Relaxed structures: GaAl2As3

Films of GaAl2As3 with (100) faces were cut to different thicknesses. Each has the bulk's composition, and bare surfaces. Indices refer to the conventional cell of the ordered crystal (Imm2). On the cubic axes of the simpler crystal in which Al and Ga aren't told apart, (100) is of the type {110}. The in-plane lattice was held at the bulk's, and all atoms relaxed.

The (100) surface of GaAl2As3 (Imm2), 4.0 Å film, relaxed in PBEsol (GPAW):
12
Lattice="12.0648 0 0 0 5.683 0 0 0 15.0077" pbc="T T F"
As 0 4.028 6.263
As 4.016 4.032 6.251
As 8.049 4.032 6.251
Ga 6.032 3.068 7.247
Al 2.013 3.076 7.267
Al 10.052 3.076 7.267
Al 4.02 0.234 7.741
Al 8.045 0.234 7.741
Ga 0 0.226 7.761
As 6.032 1.187 8.744
As 2.016 1.191 8.757
As 10.049 1.191 8.757

The (100) surface of GaAl2As3 (Imm2), 6.0 Å film, relaxed in PBEsol (GPAW):
18
Lattice="12.0648 0 0 0 5.683 0 0 0 17.0155" pbc="T T F"
As 0 4.291 6.253
As 4.018 4.289 6.268
As 8.046 4.289 6.268
Al 2.005 3.066 6.897
Ga 6.032 3.06 6.897
Al 10.06 3.066 6.897
As 2.01 1.206 8.508
As 6.032 1.188 8.508
As 10.055 1.206 8.508
Ga 0 5.4 8.508
Al 4.015 5.406 8.508
Al 8.05 5.406 8.508
Al 2.005 3.066 10.118
Ga 6.032 3.06 10.119
Al 10.06 3.066 10.118
As 4.018 4.289 10.748
As 8.046 4.289 10.748
As 0 4.291 10.762

The (100) surface of GaAl2As3 (Imm2), 8.0 Å film, relaxed in PBEsol (GPAW):
24
Lattice="12.0648 0 0 0 5.683 0 0 0 19.0232" pbc="T T F"
As 0 4.298 6.241
As 4.019 4.281 6.239
As 8.046 4.281 6.239
Al 2.004 3.142 7.015
Ga 6.032 3.123 6.999
Al 10.061 3.142 7.015
Ga 0 5.524 8.392
Al 4.018 5.512 8.371
Al 8.047 5.512 8.371
As 2.018 1.276 8.572
As 6.032 1.256 8.563
As 10.047 1.276 8.572
As 0 4.097 10.46
As 4.014 4.117 10.451
As 8.05 4.117 10.451
Ga 6.032 2.683 10.631
Al 2.014 2.671 10.652
Al 10.051 2.671 10.652
Ga 0 0.281 12.024
Al 4.029 0.3 12.008
Al 8.036 0.3 12.008
As 2.014 1.44 12.785
As 10.051 1.44 12.785
As 6.032 1.456 12.782
